Relaxed structures: Mg2CdO3

Films of Mg2CdO3 with (10-10) faces were cut to different thicknesses. Each has the bulk's composition, and bare surfaces. Indices refer to the conventional cell of the ordered crystal (P-3m1). The in-plane lattice was held at the bulk's, and all atoms relaxed.

The (10-10) surface of Mg2CdO3 (P-3m1), 5.3 Å film, relaxed in LDA (Quantum ESPRESSO):
12
Lattice="3.0468 0 0 0 7.6213 0 0 0 17.3988" pbc="T T F"
Mg 0 4.076 6.704
O 0 1.366 6.943
Cd 1.523 7.556 6.979
O 0 5.903 7.401
O 1.523 3.544 7.619
Mg 0 2.368 8.622
Mg 1.523 5.253 8.777
O 0 4.078 9.78
O 1.523 1.718 9.998
Cd 0 0.066 10.42
O 1.523 6.256 10.456
Mg 1.523 3.546 10.695

The (10-10) surface of Mg2CdO3 (P-3m1), 7.9 Å film, relaxed in LDA (Quantum ESPRESSO):
18
Lattice="3.0468 0 0 0 7.6213 0 0 0 20.038" pbc="T T F"
O 0 1.316 6.598
Mg 0 4.659 6.844
Cd 1.523 0.004 7.115
O 1.523 3.767 7.484
O 0 6.109 8.09
Mg 0 2.403 8.232
O 1.523 1.448 9.242
Mg 1.523 4.982 9.196
Cd 0 0 10.019
O 0 3.811 10.019
Mg 1.523 2.639 10.842
O 1.523 6.173 10.796
Mg 0 5.218 11.806
O 0 1.512 11.949
O 1.523 3.854 12.554
Cd 1.523 7.617 12.923
Mg 0 2.962 13.194
O 0 6.305 13.44

The (10-10) surface of Mg2CdO3 (P-3m1), 10.6 Å film, relaxed in LDA (Quantum ESPRESSO):
24
Lattice="3.0468 0 0 0 7.6213 0 0 0 22.6773" pbc="T T F"
O 0 1.329 6.59
Mg 0 4.66 6.849
Cd 1.523 0.018 7.106
O 1.523 3.773 7.494
O 0 6.111 8.1
Mg 0 2.404 8.249
O 1.523 1.443 9.222
Mg 1.523 4.965 9.21
O 0 3.807 10.029
Cd 0 7.588 9.961
O 1.523 6.142 10.849
Mg 1.523 2.604 10.9
O 0 1.48 11.828
Mg 0 5.018 11.778
O 1.523 3.815 12.648
Cd 1.523 0.033 12.717
Mg 0 2.656 13.467
O 0 6.178 13.455
Mg 1.523 5.218 14.429
O 1.523 1.51 14.577
O 0 3.848 15.183
Cd 0 7.604 15.572
Mg 1.523 2.961 15.828
O 1.523 6.293 16.088
